Relaxed structures: C2H12F6N6Ti

Biaxial strain was applied to C2H12F6N6Ti in the (001) plane. Positive strain is tensile. The atoms and the rest of the lattice relaxed, so that the only stress is the imposed one.

C2H12F6N6Ti (C2/m), relaxed in rVV10 (our DFT code):
{"group": "C2/m", "cell": {"a": 12.874, "b": 7.379, "c": 6.039, "beta": 114.58}, "sites": [["C", "4i", 0.2266, 0, 0.2767], ["F", "4i", 0.161, 0.5, 0.1752], ["F", "8j", 0.014, 0.3179, 0.7922], ["H", "8j", 0.0787, 0.1186, 0.2612], ["H", "8j", 0.1435, 0.3404, 0.7295], ["H", "8j", 0.2365, 0.2776, 0.2583], ["N", "4i", 0.1222, 0, 0.2766], ["N", "8j", 0.2206, 0.3424, 0.7189], ["Ti", "2b", 0, 0.5, 0]]}

C2H12F6N6Ti (C2/m), relaxed in r2SCAN+rVV10 (our DFT code):
{"group": "C2/m", "cell": {"a": 12.836, "b": 7.345, "c": 5.887, "beta": 114.94}, "sites": [["C", "4i", 0.2262, 0, 0.2749], ["F", "4i", 0.1601, 0.5, 0.1752], ["F", "8j", 0.0127, 0.3192, 0.7888], ["H", "8j", 0.0793, 0.1184, 0.2593], ["H", "8j", 0.144, 0.3414, 0.7287], ["H", "8j", 0.2361, 0.2765, 0.2577], ["N", "4i", 0.1222, 0, 0.2738], ["N", "8j", 0.2213, 0.343, 0.7209], ["Ti", "2b", 0, 0.5, 0]]}

C2H12F6N6Ti (C2/m), -1.2% biaxial strain in the (001) plane, relaxed in HSE06+D3 (VASP):
{"group": "C2/m", "cell": {"a": 12.676, "b": 7.25, "c": 6.127, "beta": 114.14}, "sites": [["C", "4i", 0.228, 0, 0.2798], ["F", "4i", 0.1602, 0.5, 0.1715], ["F", "8j", 0.0149, 0.3179, 0.7986], ["H", "8j", 0.0793, 0.1194, 0.2631], ["H", "8j", 0.1416, 0.3394, 0.7272], ["H", "8j", 0.2378, 0.2793, 0.2608], ["N", "4i", 0.1231, 0, 0.2793], ["N", "8j", 0.2191, 0.3414, 0.7164], ["Ti", "2b", 0, 0.5, 0]]}

C2H12F6N6Ti (C2/m), -1.2% biaxial strain in the (001) plane, relaxed in rVV10 (our DFT code):
{"group": "C2/m", "cell": {"a": 12.719, "b": 7.29, "c": 6.141, "beta": 113.93}, "sites": [["C", "4i", 0.2288, 0, 0.2851], ["F", "4i", 0.1617, 0.5, 0.1713], ["F", "8j", 0.0149, 0.3164, 0.7957], ["H", "8j", 0.0792, 0.12, 0.2681], ["H", "8j", 0.1408, 0.3388, 0.726], ["H", "8j", 0.2383, 0.2804, 0.2639], ["N", "4i", 0.1236, 0, 0.2867], ["N", "8j", 0.2177, 0.3405, 0.7102], ["Ti", "2b", 0, 0.5, 0]]}

C2H12F6N6Ti (C2/m), -1.2% biaxial strain in the (001) plane, relaxed in r2SCAN+D3(BJ) (our DFT code):
{"group": "C2/m", "cell": {"a": 12.694, "b": 7.25, "c": 6.037, "beta": 114.06}, "sites": [["C", "4i", 0.2284, 0, 0.283], ["F", "4i", 0.1603, 0.5, 0.1715], ["F", "8j", 0.0145, 0.3175, 0.795], ["H", "8j", 0.08, 0.1197, 0.2663], ["H", "8j", 0.1418, 0.3395, 0.7268], ["H", "8j", 0.2379, 0.2794, 0.2631], ["N", "4i", 0.1238, 0, 0.2843], ["N", "8j", 0.2186, 0.3411, 0.7129], ["Ti", "2b", 0, 0.5, 0]]}

C2H12F6N6Ti (C2/m), -1.2% biaxial strain in the (001) plane, relaxed in r2SCAN+rVV10 (our DFT code):
{"group": "C2/m", "cell": {"a": 12.683, "b": 7.257, "c": 5.955, "beta": 114.2}, "sites": [["C", "4i", 0.228, 0, 0.282], ["F", "4i", 0.1607, 0.5, 0.1716], ["F", "8j", 0.0135, 0.3178, 0.7911], ["H", "8j", 0.0795, 0.1197, 0.2659], ["H", "8j", 0.1416, 0.3396, 0.7261], ["H", "8j", 0.2376, 0.2794, 0.2626], ["N", "4i", 0.1232, 0, 0.2829], ["N", "8j", 0.219, 0.3412, 0.714], ["Ti", "2b", 0, 0.5, 0]]}

C2H12F6N6Ti (C2/m), +1.2% biaxial strain in the (001) plane, relaxed in HSE06+D3 (VASP):
{"group": "C2/m", "cell": {"a": 12.985, "b": 7.426, "c": 6.0, "beta": 115.42}, "sites": [["C", "4i", 0.2251, 0, 0.2686], ["F", "4i", 0.1589, 0.5, 0.1764], ["F", "8j", 0.0129, 0.3209, 0.7937], ["H", "8j", 0.0798, 0.1167, 0.2537], ["H", "8j", 0.1461, 0.343, 0.731], ["H", "8j", 0.2354, 0.2734, 0.2535], ["N", "4i", 0.1221, 0, 0.2657], ["N", "8j", 0.2232, 0.3451, 0.7276], ["Ti", "2b", 0, 0.5, 0]]}

C2H12F6N6Ti (C2/m), +1.2% biaxial strain in the (001) plane, relaxed in rVV10 (our DFT code):
{"group": "C2/m", "cell": {"a": 13.028, "b": 7.467, "c": 5.978, "beta": 115.38}, "sites": [["C", "4i", 0.2257, 0, 0.2708], ["F", "4i", 0.1607, 0.5, 0.1774], ["F", "8j", 0.0125, 0.3194, 0.7892], ["H", "8j", 0.0794, 0.1173, 0.2554], ["H", "8j", 0.1448, 0.3422, 0.7305], ["H", "8j", 0.2359, 0.2747, 0.2544], ["N", "4i", 0.122, 0, 0.2681], ["N", "8j", 0.2221, 0.3442, 0.7246], ["Ti", "2b", 0, 0.5, 0]]}

C2H12F6N6Ti (C2/m), +1.2% biaxial strain in the (001) plane, relaxed in r2SCAN+D3(BJ) (our DFT code):
{"group": "C2/m", "cell": {"a": 13.003, "b": 7.426, "c": 5.91, "beta": 115.54}, "sites": [["C", "4i", 0.2253, 0, 0.2697], ["F", "4i", 0.1592, 0.5, 0.1773], ["F", "8j", 0.0123, 0.3205, 0.7899], ["H", "8j", 0.0801, 0.117, 0.2538], ["H", "8j", 0.146, 0.3431, 0.731], ["H", "8j", 0.2354, 0.2736, 0.254], ["N", "4i", 0.1224, 0, 0.2669], ["N", "8j", 0.2228, 0.3447, 0.726], ["Ti", "2b", 0, 0.5, 0]]}

C2H12F6N6Ti (C2/m), +1.2% biaxial strain in the (001) plane, relaxed in r2SCAN+rVV10 (our DFT code):
{"group": "C2/m", "cell": {"a": 12.991, "b": 7.434, "c": 5.846, "beta": 115.73}, "sites": [["C", "4i", 0.2251, 0, 0.2694], ["F", "4i", 0.1597, 0.5, 0.1773], ["F", "8j", 0.0114, 0.3207, 0.7867], ["H", "8j", 0.0798, 0.1171, 0.2538], ["H", "8j", 0.1457, 0.3432, 0.7299], ["H", "8j", 0.2353, 0.2735, 0.2539], ["N", "4i", 0.1219, 0, 0.2662], ["N", "8j", 0.223, 0.3449, 0.7262], ["Ti", "2b", 0, 0.5, 0]]}

C2H12F6N6Ti (C2/m), +2.4% biaxial strain in the (001) plane, relaxed in HSE06+D3 (VASP):
{"group": "C2/m", "cell": {"a": 13.139, "b": 7.515, "c": 5.967, "beta": 116.15}, "sites": [["C", "4i", 0.224, 0, 0.2645], ["F", "4i", 0.1585, 0.5, 0.1777], ["F", "8j", 0.0115, 0.3224, 0.7918], ["H", "8j", 0.0805, 0.1154, 0.2503], ["H", "8j", 0.1479, 0.3448, 0.732], ["H", "8j", 0.2346, 0.2704, 0.2507], ["N", "4i", 0.1221, 0, 0.2608], ["N", "8j", 0.2249, 0.3469, 0.7321], ["Ti", "2b", 0, 0.5, 0]]}

C2H12F6N6Ti (C2/m), +2.4% biaxial strain in the (001) plane, relaxed in rVV10 (our DFT code):
{"group": "C2/m", "cell": {"a": 13.183, "b": 7.556, "c": 5.946, "beta": 116.18}, "sites": [["C", "4i", 0.2244, 0, 0.2653], ["F", "4i", 0.1603, 0.5, 0.1799], ["F", "8j", 0.0114, 0.3208, 0.7877], ["H", "8j", 0.0798, 0.116, 0.2508], ["H", "8j", 0.1469, 0.344, 0.7326], ["H", "8j", 0.2349, 0.2717, 0.2506], ["N", "4i", 0.1217, 0, 0.2615], ["N", "8j", 0.2239, 0.346, 0.7305], ["Ti", "2b", 0, 0.5, 0]]}

C2H12F6N6Ti (C2/m), +2.4% biaxial strain in the (001) plane, relaxed in r2SCAN+D3(BJ) (our DFT code):
{"group": "C2/m", "cell": {"a": 13.157, "b": 7.514, "c": 5.88, "beta": 116.32}, "sites": [["C", "4i", 0.2242, 0, 0.2649], ["F", "4i", 0.1588, 0.5, 0.1789], ["F", "8j", 0.011, 0.322, 0.7882], ["H", "8j", 0.0806, 0.1157, 0.2493], ["H", "8j", 0.1478, 0.3449, 0.732], ["H", "8j", 0.2345, 0.2706, 0.2507], ["N", "4i", 0.1221, 0, 0.2606], ["N", "8j", 0.2245, 0.3465, 0.731], ["Ti", "2b", 0, 0.5, 0]]}

C2H12F6N6Ti (C2/m), +2.4% biaxial strain in the (001) plane, relaxed in r2SCAN+rVV10 (our DFT code):
{"group": "C2/m", "cell": {"a": 13.113, "b": 7.522, "c": 5.818, "beta": 116.16}, "sites": [["C", "4i", 0.2241, 0, 0.1831], ["F", "4i", 0.1592, 0.5, 0.14], ["F", "8j", 0.0101, 0.3221, 0.2351], ["H", "8j", 0.0803, 0.1158, 0.9113], ["H", "8j", 0.1474, 0.345, 0.5646], ["H", "8j", 0.2344, 0.2705, 0.218], ["N", "4i", 0.1218, 0, 0.9834], ["N", "8j", 0.2245, 0.3466, 0.7186], ["Ti", "2b", 0, 0.5, 0]]}

C2H12F6N6Ti (C2/m), +2.4% biaxial strain in the (001) plane, other dimensions held, relaxed in HSE06+D3 (VASP):
{"group": "C2/m", "cell": {"a": 13.139, "b": 7.515, "c": 6.076, "beta": 115.27}, "sites": [["C", "4i", 0.2235, 0, 0.2649], ["F", "4i", 0.157, 0.5, 0.1763], ["F", "8j", 0.0137, 0.3224, 0.7976], ["H", "8j", 0.0799, 0.1154, 0.25], ["H", "8j", 0.1492, 0.3448, 0.7349], ["H", "8j", 0.2339, 0.2703, 0.2507], ["N", "4i", 0.1217, 0, 0.262], ["N", "8j", 0.2254, 0.3468, 0.7317], ["Ti", "2b", 0, 0.5, 0]]}

C2H12F6N6Ti (C2/m), +2.4% biaxial strain in the (001) plane, other dimensions held, relaxed in rVV10 (our DFT code):
{"group": "C2/m", "cell": {"a": 13.183, "b": 7.556, "c": 6.063, "beta": 115.09}, "sites": [["C", "4i", 0.2237, 0, 0.2662], ["F", "4i", 0.1585, 0.5, 0.1781], ["F", "8j", 0.014, 0.3208, 0.7943], ["H", "8j", 0.079, 0.116, 0.2507], ["H", "8j", 0.1484, 0.3439, 0.7356], ["H", "8j", 0.2339, 0.2716, 0.2508], ["N", "4i", 0.1212, 0, 0.2637], ["N", "8j", 0.2247, 0.3459, 0.7297], ["Ti", "2b", 0, 0.5, 0]]}

C2H12F6N6Ti (C2/m), +2.4% biaxial strain in the (001) plane, other dimensions held, relaxed in r2SCAN+D3(BJ) (our DFT code):
{"group": "C2/m", "cell": {"a": 13.157, "b": 7.514, "c": 5.986, "beta": 115.34}, "sites": [["C", "4i", 0.2236, 0, 0.2652], ["F", "4i", 0.1573, 0.5, 0.1776], ["F", "8j", 0.0134, 0.322, 0.7942], ["H", "8j", 0.0799, 0.1157, 0.249], ["H", "8j", 0.1491, 0.3448, 0.7353], ["H", "8j", 0.2337, 0.2705, 0.2504], ["N", "4i", 0.1217, 0, 0.2621], ["N", "8j", 0.2252, 0.3465, 0.7308], ["Ti", "2b", 0, 0.5, 0]]}

C2H12F6N6Ti (C2/m), +2.4% biaxial strain in the (001) plane, other dimensions held, relaxed in r2SCAN+rVV10 (our DFT code):
{"group": "C2/m", "cell": {"a": 13.146, "b": 7.522, "c": 5.913, "beta": 115.49}, "sites": [["C", "4i", 0.2236, 0, 0.266], ["F", "4i", 0.1577, 0.5, 0.1775], ["F", "8j", 0.0124, 0.3222, 0.7906], ["H", "8j", 0.0798, 0.1157, 0.2498], ["H", "8j", 0.1487, 0.3449, 0.7331], ["H", "8j", 0.2337, 0.2704, 0.2511], ["N", "4i", 0.1215, 0, 0.2623], ["N", "8j", 0.2251, 0.3466, 0.7299], ["Ti", "2b", 0, 0.5, 0]]}
